Relaxed structures: CdAl2S4

In CdAl2S4, a fraction x of the S atoms was replaced by Se. Every composition used one cell of 14 atoms with 8 of these sites, and the atoms and the lattice relaxed.

CdAl2Se4 (Fd-3m), relaxed in LDA (VASP):
{"group": "Fd-3m", "origin": 2, "cell": {"a": 10.739}, "sites": [["Al", "16d", 0, 0, 0.5], ["Cd", "8a", 0.125, 0.125, 0.125], ["Se", "32e", 0.0132, 0.0132, 0.7368]]}
